Crystal record: Ni4PdAgIn6 (P2/m)

Ni4PdAgIn6 was built from Ni4AuAgIn6 (P2/m; itself made from NiIn by substitution) by replacing Au by Pd.

How was it computed?
Structure relaxed by r2SCAN in the program VASP. Relaxed separately: the machine-learned potential PET-OMat-S and BEEF-vdW (VASP).

Computing times, on virtual CPUs of a shared Intel Xeon server
Method | k-points | One run
r2SCAN (VASP) | 7×4×7 | not given
r2SCAN (GPAW) | 7×4×7 | 17 min on 8 CPUs
BEEF-vdW (VASP) | 7×4×7 | not given
PET-OMat-S | n/a | under 1 s on 1 CPU
One run is the wall time to compute the 12-atom cell from scratch, at fixed geometry with those k-points, plus any analysis of its bands, orbitals and charges, which differs between methods.

The properties listed below are for a state with no moment on Ni. BEEF-vdW is a GGA with nonlocal correlation for dispersion forces, fitted with surface chemistry in mind. The density of states is a broadened average over interpolated bands, and can be 20% or more from the value at the Fermi level itself.

What does the calculation predict?
Property | Method and value
Formation energy (eV/atom) | r2SCAN gives −0.207, PET-OMat-S gives −0.170, BEEF-vdW gives −0.133
Volume per atom (Å³) | r2SCAN gives 18.56, PET-OMat-S gives 19.11, BEEF-vdW gives 19.67
Bulk modulus (GPa) | PET-OMat-S gives 92
Density of states within 0.4 eV of E_F (states/eV per atom) | r2SCAN gives 0.46, BEEF-vdW gives 0.52

It has no band gap in r2SCAN.

What is known of its stability?
At 0 K, PET-OMat-S finds no imaginary vibration in a supercell of 48 atoms.

Where are the atoms?
The crystal is monoclinic (P2/m). Its primitive cell in extended XYZ format, in Å:
12
Lattice="5.332 0 0.0469 0 8.8857 0 -2.6241 0 4.677" pbc="T T T"
Ni 2.666 0 0.023
Ni -1.312 0 2.338
Ni 2.666 4.443 0.023
Ni 1.354 4.443 2.362
Ag 1.354 0 2.362
In 2.729 6.639 1.511
In -0.021 6.639 3.213
In 0 0 0
In 2.729 2.247 1.511
In -0.021 2.247 3.213
In 0 4.443 0
Pd -1.312 4.443 2.338